Sn7Pb7Si2 (P3m1)

Sn7Pb7Si2 was modelled from Sn7Ge7Si2 (P3m1; itself made from Ge by substitution) by replacing Ge by Pb.

Method
Structure relaxed by r2SCAN in the program VASP. Relaxed separately: PBEsol (VASP) and the machine-learned potential SevenNet-l3i5.

Computing times, on virtual CPUs of a shared Intel Xeon server
Method | k-points | One run
r2SCAN (VASP) | 9×9×1 | not given
r2SCAN (GPAW) | 9×9×1 | 22 min on 8 CPUs
PBEsol (VASP) | 9×9×1 | not given
LAK (VASP) | 9×9×1 | not given
MS1 (VASP) | 9×9×1 | not given
HSE06 (VASP) | 5×5×1 | not given
SevenNet-l3i5 | n/a | under 1 s on 1 CPU
One run is the wall time to compute the 16-atom cell from scratch, at fixed geometry with those k-points, plus any analysis of its bands, orbitals and charges, which differs between methods.

A machine-learned potential finds that this structure, once disturbed, distorts and gains at least 7 meV per atom. The density of states is a broadened average over interpolated bands, and can be 20% or more from the value at the Fermi level itself.

Structure
The crystal is trigonal (P3m1). Its primitive cell in extended XYZ format, in Å:
16
Lattice="4.6351 0 0 -2.3176 4.0141 0 0 0 30.8392" pbc="T T T"
Si 0 0 13.089
Si 0 2.676 29.365
Pb 0 2.676 9.153
Pb 0 2.676 1.208
Pb 2.318 1.338 5.195
Pb 0 0 10.375
Pb 0 2.676 24.688
Pb 2.318 1.338 20.727
Pb 2.318 1.338 17.721
Sn 0 2.676 6.271
Sn 0 2.676 13.82
Sn 2.318 1.338 2.264
Sn 0 2.676 21.789
Sn 0 2.676 16.663
Sn 0 0 25.752
Sn 0 0 28.634

Stability
At 0 K, SevenNet-l3i5 finds it unstable, with imaginary vibration in a supercell of 64 atoms (down to 28i cm⁻¹). In r2SCAN it is unstable against its elements.

Properties
Property | Method and value
Formation energy (eV/atom) | r2SCAN gives 0.213, PBEsol gives 0.263, SevenNet-l3i5 gives 0.201
Volume per atom (Å³) | r2SCAN gives 35.86, PBEsol gives 35.32, SevenNet-l3i5 gives 37.45
Density of states within 0.4 eV of E_F (states/eV per atom) | r2SCAN gives 0.20, PBEsol gives 0.25

It has no band gap in r2SCAN. r2SCAN-L in the program VASP has no result, as it failed a test of convergence.